Zr9Ni2P4 (P4/mbm)

The starting structure is Materials Project mp-505278.

Method
VASP relaxed the atoms and the lattice in PBE, with PBE PAW potentials (P, Ni_pv, Zr_sv), a 520 eV cutoff, Gaussian smearing of 0.1 eV and 2×2×7 k-points along the computed cell's own vectors. The spins are collinear and spin–orbit coupling is left out, so no moment has an orbital part. An atom's moment is the part within a sphere round it, so the atoms' moments needn't add up to the cell's.

Computing times, on virtual CPUs of a shared Intel Xeon server
Method | k-points | Work | Runs | Total CPU time
PBE (VASP) | 2×2×7 | 1 cell of 30 atoms, relaxed | 4 | 6.4 h
A total includes any relaxation, mostly from another method's geometry, and further runs for band edges, spin states, other properties or references, whose cells and meshes can differ.

The PBE formation energy is against the pure elements, each relaxed by the same method, and has no fitted corrections. In a test on known compounds, such values lay typically 0.05 eV per atom from measured enthalpies, and over 0.18 in one case of ten. It doesn't show whether the crystal is stable against other compounds.

Structure
The crystal is tetragonal (P4/mbm). Its 30-atom cell in fractional coordinates:
a, b, c = 12.073, 12.073, 3.677 Å; α, β, γ = 90°, 90°, 90°
P 0.2248 0.0554 0
P 0.0554 0.7752 0
P 0.9446 0.2248 0
P 0.7752 0.9446 0
P 0.2752 0.5554 0
P 0.7248 0.4446 0
P 0.5554 0.7248 0
P 0.4446 0.2752 0
Ni 0.2545 0.2455 0
Ni 0.2455 0.7455 0
Ni 0.7545 0.2545 0
Ni 0.7455 0.7545 0
Zr 0 0 0
Zr 0.5 0.5 0
Zr 0.1035 0.1803 0.5
Zr 0.1803 0.8965 0.5
Zr 0.8197 0.1035 0.5
Zr 0.8965 0.8197 0.5
Zr 0.3965 0.6803 0.5
Zr 0.6035 0.3197 0.5
Zr 0.6803 0.6035 0.5
Zr 0.3197 0.3965 0.5
Zr 0.0967 0.4033 0
Zr 0.4033 0.9033 0
Zr 0.5967 0.0967 0
Zr 0.9033 0.5967 0
Zr 0.3807 0.1193 0.5
Zr 0.1193 0.6193 0.5
Zr 0.8807 0.3807 0.5
Zr 0.6193 0.8807 0.5

Spin moments in μB, in the same order of atoms:
PBE: 0.00 0.00 0.00 0.00 0.00 0.00 0.00 0.00 0.00 0.00 0.00 0.00 0.00 0.00 0.00 0.00 0.00 0.00 0.00 0.00 0.00 0.00 0.00 0.00 0.00 0.00 0.00 0.00 0.00 0.00

Results
Net spin moment of the 30-atom cell: PBE gives 0.00 μB
Formation energy: PBE gives −1.008 eV/atom
Volume: PBE gives 17.87 Å³ per atom

In PBE the state given has no atom with a moment of 0.1 μB or more, and no gap or one of under 0.1 eV. Its spins started with sizes of 1.5 μB on Ni. The crystal was first relaxed from a start with parallel spins, and two other patterns of signs were then tried at that geometry. Both ended with much the same moments as the first. An order that wasn't tried may lie lower. The relaxation kept the symmetry of the atoms and their starting spins. Any distortions of under 0.02 Å were then averaged out.

Experiment
The measured lattice constant a is 12.0862 Å at 296 K (Kleinke and Franzen, 1996), while PBE gives 12.073 Å. The measured lattice constant c is 3.6435 Å at 296 K (Kleinke and Franzen, 1996), while PBE gives 3.677 Å.